Relaxed structures: Au4AgIn

In Au4AgIn, every In atom was replaced by Ga, Sn or Sb. Each began in the structure of Au4AgIn, and the atoms and the lattice relaxed within its symmetry.

Au4AgIn (Cmmm), unstable to distortion according to a learned potential, relaxed in SG4 (VASP):
{"group": "Cmmm", "cell": {"a": 4.829, "b": 9.088, "c": 4.806}, "sites": [["Ag", "2a", 0, 0, 0], ["Au", "4i", 0, 0.3332, 0], ["Au", "4j", 0, 0.1653, 0.5], ["In", "2c", 0, 0.5, 0.5]]}

Au4AgIn (Cmmm), unstable to distortion according to a learned potential, relaxed in HSE06 (our DFT code):
{"group": "Cmmm", "cell": {"a": 4.858, "b": 9.287, "c": 4.846}, "sites": [["Ag", "2a", 0, 0, 0], ["Au", "4i", 0, 0.3332, 0], ["Au", "4j", 0, 0.1656, 0.5], ["In", "2c", 0, 0.5, 0.5]]}

Au4AgGa (Cmmm), unstable to distortion according to a learned potential, relaxed in r2SCAN (our DFT code):
{"group": "Cmmm", "cell": {"a": 4.804, "b": 9.066, "c": 4.756}, "sites": [["Ag", "2a", 0, 0, 0], ["Au", "4i", 0, 0.3397, 0], ["Au", "4j", 0, 0.1622, 0.5], ["Ga", "2c", 0, 0.5, 0.5]]}

Au4AgGa (Cmmm), unstable to distortion according to a learned potential, relaxed in PBEsol (our DFT code):
{"group": "Cmmm", "cell": {"a": 4.726, "b": 9.062, "c": 4.696}, "sites": [["Ag", "2a", 0, 0, 0], ["Au", "4i", 0, 0.3391, 0], ["Au", "4j", 0, 0.1617, 0.5], ["Ga", "2c", 0, 0.5, 0.5]]}

Au4AgGa (Cmmm), unstable to distortion according to a learned potential, relaxed in SG4 (VASP):
{"group": "Cmmm", "cell": {"a": 4.692, "b": 9.131, "c": 4.669}, "sites": [["Ag", "2a", 0, 0, 0], ["Au", "4i", 0, 0.3392, 0], ["Au", "4j", 0, 0.1614, 0.5], ["Ga", "2c", 0, 0.5, 0.5]]}

Au4AgGa (Cmmm), unstable to distortion according to a learned potential, relaxed in HSE06 (our DFT code):
{"group": "Cmmm", "cell": {"a": 4.733, "b": 9.291, "c": 4.722}, "sites": [["Ag", "2a", 0, 0, 0], ["Au", "4i", 0, 0.3391, 0], ["Au", "4j", 0, 0.1619, 0.5], ["Ga", "2c", 0, 0.5, 0.5]]}

Au4AgSn (Cmmm), unstable to distortion according to a learned potential, relaxed in PBEsol (our DFT code):
{"group": "Cmmm", "cell": {"a": 4.94, "b": 8.827, "c": 4.948}, "sites": [["Ag", "2a", 0, 0, 0], ["Au", "4i", 0, 0.332, 0], ["Au", "4j", 0, 0.1653, 0.5], ["Sn", "2c", 0, 0.5, 0.5]]}

Au4AgSn (Cmmm), unstable to distortion according to a learned potential, relaxed in SG4 (VASP):
{"group": "Cmmm", "cell": {"a": 4.915, "b": 8.861, "c": 4.923}, "sites": [["Ag", "2a", 0, 0, 0], ["Au", "4i", 0, 0.3323, 0], ["Au", "4j", 0, 0.1653, 0.5], ["Sn", "2c", 0, 0.5, 0.5]]}

Au4AgSn (Cmmm), unstable to distortion according to a learned potential, relaxed in HSE06 (our DFT code):
{"group": "Cmmm", "cell": {"a": 4.937, "b": 9.093, "c": 4.94}, "sites": [["Ag", "2a", 0, 0, 0], ["Au", "4i", 0, 0.3328, 0], ["Au", "4j", 0, 0.165, 0.5], ["Sn", "2c", 0, 0.5, 0.5]]}

Au4AgSb (Cmmm), unstable to distortion according to a learned potential, relaxed in PBEsol (our DFT code):
{"group": "Cmmm", "cell": {"a": 4.949, "b": 9.046, "c": 4.892}, "sites": [["Ag", "2a", 0, 0, 0], ["Au", "4i", 0, 0.3276, 0], ["Au", "4j", 0, 0.1642, 0.5], ["Sb", "2c", 0, 0.5, 0.5]]}

Au4AgSb (Cmmm), unstable to distortion according to a learned potential, relaxed in SG4 (VASP):
{"group": "Cmmm", "cell": {"a": 4.923, "b": 9.067, "c": 4.873}, "sites": [["Ag", "2a", 0, 0, 0], ["Au", "4i", 0, 0.3283, 0], ["Au", "4j", 0, 0.1645, 0.5], ["Sb", "2c", 0, 0.5, 0.5]]}

Au4AgSb (Cmmm), unstable to distortion according to a learned potential, relaxed in HSE06 (our DFT code):
{"group": "Cmmm", "cell": {"a": 4.961, "b": 9.401, "c": 4.856}, "sites": [["Ag", "2a", 0, 0, 0], ["Au", "4i", 0, 0.3268, 0], ["Au", "4j", 0, 0.1646, 0.5], ["Sb", "2c", 0, 0.5, 0.5]]}
